SbPbS2 (P63/mmc)

This crystal was modelled from NbSnS2 (P63/mmc) by replacing Nb by Sb, then replacing Sn by Pb.

We optimised the atoms and lattice with plane-wave PBEsol in VASP, keeping the symmetry. For comparison we relaxed it with the machine-learned potential PET-OMat-S and PBE (our DFT code).

Computing times, on virtual CPUs of a shared Intel Xeon (Granite Rapids) server
Method | k-points | One run
PBEsol (VASP) | 12×12×2 | not given
PBE (our DFT code) | 12×12×2 | 21 s on 1 CPU
r2SCAN+SOC (our DFT code) | 12×12×2 | 4.5 min on 2 CPUs
HSE06 (our DFT code) | 7×7×1 | 3.1 min on 1 CPU
PET-OMat-S | n/a | under 1 s on 1 CPU
One run is the wall time to compute the 8-atom cell from scratch, at fixed geometry with those k-points, plus any analysis of its bands, orbitals and charges, which differs between methods.

A machine-learned potential finds that this structure, once disturbed, distorts and gains at least 224 meV per atom. The density of states is a broadened average over interpolated bands, and can be 20% or more from the value at the Fermi level itself. The formation energy's elemental references include the S8 molecule.

The crystal is hexagonal, P63/mmc (No. 194), with a = 3.672 Å, c = 18.036 Å. Its sites are S 4e (0, 0, 0.1556); Sb 2c (1/3, 2/3, 1/4); Pb 2a (0, 0, 0).

At 0 K, PET-OMat-S finds a vibration that is very soft or unstable.

Method | Formation energy (eV/atom) | Volume per atom (Å³) | Density of states at E_F (states/eV per atom)
PBEsol | −0.100 | 26.33 | 0.32
PET-OMat-S | −0.086 | 28.13 | n/a
PBE | −0.085 | 28.15 | 0.28

It has no band gap in PBEsol, and the states at the Fermi level are mainly S p and Pb p.